Tetragonal InYAl2N4 from first principles

InYAl2N4 was built from InGaAl2N4 (P-42m; itself made from GaAl3N4 by substitution) by replacing Ga by Y.

How was it computed?
Structure relaxed by PBE in the program VASP. Also run on that structure: the hybrid HSE06 (VASP) and SCAN (VASP). Relaxed separately: the machine-learned potential PET-OMat-S.

Computing times, on virtual CPUs of a shared server
Method | k-points | One run
PBE (VASP) | 6×6×6 | 77 s on 1 CPU
SCAN (VASP) | 6×6×6 | 3.6 min on 2 CPUs
HSE06 (VASP) | 3×3×3 | 5.7 min on 1 CPU
PET-OMat-S | n/a | under 1 s on 1 CPU
One run is the wall time to compute the 8-atom cell from scratch, at fixed geometry with those k-points, plus any analysis of its bands, orbitals and charges, which differs between methods.

In PBE, the valence edge lies off the points of symmetry and was only roughly located, which at times puts the hole mass 10% or more off.

Where are the atoms?
The crystal is tetragonal (P-42m). Its primitive cell in extended XYZ format, in Å:
8
Lattice="0 4.7155 0 4.7155 0 0 0 0 -4.9049" pbc="T T T"
N 3.527 3.527 -1.445
N 1.188 1.188 -1.445
N 1.188 3.527 -3.46
N 3.527 1.188 -3.46
Al 0 2.358 -2.452
Al 2.358 0 -2.452
Y 0 0 0
In 2.358 2.358 0

Y has 4 N at 2.22 Å; Al has 4 N at 1.95 Å; In has 4 N at 2.20 Å.

What does the calculation predict?
Property | Method and value
Band gap (eV) | PBE gives 1.26, HSE06 gives 2.39, SCAN gives 1.63
Formation energy (eV/atom) | PBE gives −0.905, PET-OMat-S gives −0.960
Volume per atom (Å³) | PBE gives 13.63, PET-OMat-S gives 13.66
Mean static permittivity | PBE gives 11.4
Bulk modulus (GPa) | PBE gives 146, PET-OMat-S gives 145
Harmonic-mean electron mass (m_e) | PBE gives 0.215
Harmonic-mean hole mass (m_e) | PBE gives 1.39
Mean electronic permittivity | PBE gives 6.33
Shear modulus (GPa) | PBE gives 57, PET-OMat-S gives 59
Debye temperature from elasticity (K) | PBE gives 481, PET-OMat-S gives 489

In PBE the gap is indirect; the valence edge is mainly N p.

What is known of its stability?
At 0 K, PBE finds no imaginary vibration at the zone centre.